Relaxed structures: TeSe11

Biaxial strain was applied to TeSe11 in the (001) plane. Positive strain is tensile. Indices refer to the conventional cell of the ordered crystal (C2). On the hexagonal axes of the simpler crystal in which Se and Te aren't told apart, (001) is of the type {0001}. The atoms and the rest of the lattice relaxed, so that the only stress is the imposed one.

TeSe11 (C2), -1.2% biaxial strain in the (001) plane, relaxed in PBE+D3(BJ) (VASP):
{"group": "C2", "cell": {"a": 13.978, "b": 8.042, "c": 5.245, "beta": 90.26}, "sites": [["Se", "2a", 0, 0.3681, 0], ["Se", "4c", 0.063, 0.5533, 0.6658], ["Se", "4c", 0.0648, 0.0715, 0.6574], ["Se", "4c", 0.1855, 0.8155, 0.3373], ["Se", "4c", 0.1906, 0.3167, 0.3234], ["Se", "4c", 0.2488, 0.6287, 0.0043], ["Te", "2a", 0, 0.8605, 0]]}

TeSe11 (C2), +1.2% biaxial strain in the (001) plane, relaxed in PBE+D3(BJ) (VASP):
{"group": "C2", "cell": {"a": 14.318, "b": 8.238, "c": 5.171, "beta": 90.24}, "sites": [["Se", "2a", 0, 0.3704, 0], ["Se", "4c", 0.0616, 0.5521, 0.666], ["Se", "4c", 0.0635, 0.0701, 0.6576], ["Se", "4c", 0.1865, 0.8143, 0.3377], ["Se", "4c", 0.1919, 0.3152, 0.3241], ["Se", "4c", 0.2486, 0.6317, 0.0046], ["Te", "2a", 0, 0.8627, 0]]}

TeSe11 (C2), +2.4% biaxial strain in the (001) plane, relaxed in PBE+D3(BJ) (VASP):
{"group": "C2", "cell": {"a": 14.488, "b": 8.335, "c": 5.137, "beta": 90.23}, "sites": [["Se", "2a", 0, 0.3716, 0], ["Se", "4c", 0.0609, 0.5515, 0.6661], ["Se", "4c", 0.0628, 0.0694, 0.6577], ["Se", "4c", 0.1871, 0.8137, 0.3379], ["Se", "4c", 0.1925, 0.3145, 0.3245], ["Se", "4c", 0.2485, 0.6331, 0.0048], ["Te", "2a", 0, 0.864, 0]]}

TeSe11 (C2), +2.4% biaxial strain in the (001) plane, other dimensions held, relaxed in PBE+D3(BJ) (VASP):
{"group": "C2", "cell": {"a": 14.488, "b": 8.335, "c": 5.208, "beta": 90.26}, "sites": [["Se", "2a", 0, 0.3736, 0], ["Se", "4c", 0.0603, 0.5516, 0.6663], ["Se", "4c", 0.0622, 0.0684, 0.6576], ["Se", "4c", 0.1875, 0.8128, 0.3375], ["Se", "4c", 0.1934, 0.3137, 0.3246], ["Se", "4c", 0.2484, 0.6341, 0.0045], ["Te", "2a", 0, 0.865, 0]]}
